CsBrF2 (R-3m)

This crystal was modelled from KBrF2 (R-3m) by replacing K by Cs.

The geometry is from HSE06 (VASP, 520 eV cutoff) under symmetry constraints. Single-point runs followed with revTPSS (VASP). Values from r2SCAN (VASP) and the machine-learned potential PET-MAD-S 1.6 follow a separate relaxation.

Computing times, on virtual CPUs of a shared Intel Xeon server
Method | k-points | One run
HSE06 (VASP) | 4×4×4 | 5.3 min on 2 CPUs
r2SCAN (VASP) | 8×8×8 | 6.4 min on 1 CPU
revTPSS (VASP) | 8×8×8 | 7.5 min on 1 CPU
r2SCAN-L (VASP) | 8×8×8 | 3.6 min on 1 CPU
DD-RSH-CAM (VASP) | 5×5×5 | 4.2 min on 8 CPUs
HSE06+BSE (VASP) | 7×7×7 | 14 min on 16 CPUs
PET-MAD-S 1.6 | n/a | under 1 s on 1 CPU
One run is the wall time to compute the 4-atom cell from scratch, at fixed geometry with those k-points, plus any analysis of its bands, orbitals and charges, which differs between methods. One run of DD-RSH-CAM (VASP) leaves out the run for its permittivity. Semilocal runs correct the energies, forces and stresses of HSE06 (VASP) for a coarse k-mesh, and a single run's time leaves them out. The time of a method with +BSE in its name includes its semilocal bands and screening, but not the run whose gap it borrows.

The formation energy's elemental references include the Br2 molecule. The HSE06 k-mesh is coarse, which can put its gap about 0.05 eV off.

{"space_group": "R-3m (No. 166, hexagonal axes)", "abc_angstrom": [4.912, 4.912, 18.474], "angles": [90, 90, 120], "sites": [["F", "6c", 0, 0, 0.394], ["Cs", "3a", 0, 0, 0], ["Br", "3b", 0, 0, 0.5]]}

Cs has 6 F at 3.05 Å.

Property | Method and value
Band gap (eV) | HSE06 gives 4.92, r2SCAN gives 3.65, revTPSS gives 3.60
Formation energy (eV/atom) | HSE06 gives −1.840, r2SCAN gives −1.949, PET-MAD-S 1.6 gives −1.966
Volume per atom (Å³) | HSE06 gives 32.17, r2SCAN gives 30.96, PET-MAD-S 1.6 gives 30.71
Harmonic-mean electron mass (m_e) | r2SCAN gives 1.272
Highest TO phonon at Γ (cm⁻¹) | r2SCAN gives 451, PET-MAD-S 1.6 gives 472

In HSE06 the gap is indirect; the valence edge is mainly Br p and F p; the conduction edge is mainly Br p and F p. The hybrid DD-RSH-CAM in the program VASP disagrees on the band gap, giving 8.32 eV. Excitons were added by the Bethe-Salpeter equation (HSE06+BSE, in VASP), on PBEsol bands moved rigidly to the gap of HSE06. In tests, such excitons' binding energies lay up to 35% above those of published calculations. The ions are held still. In a polar crystal their screening weakens the real binding, at times severalfold if it is well under 1 eV. HSE06's gap is often 1 to 3 eV too narrow in a wide-gap crystal, and about 1 eV in a thin film, which puts the excitons too low by as much, and an index up to 15% too high. In HSE06+BSE, the lowest direct exciton's binding energy is 3.92 eV and the lowest bright exciton's energy is 3.29 eV. The binding energy counts from the smallest direct gap, and that exciton is dark or weak.

At 0 K, PBEsol in the program Quantum ESPRESSO finds almost no stiffness against one strain, though local-orbital PBEsol in the program SIESTA finds no imaginary vibration at the zone centre.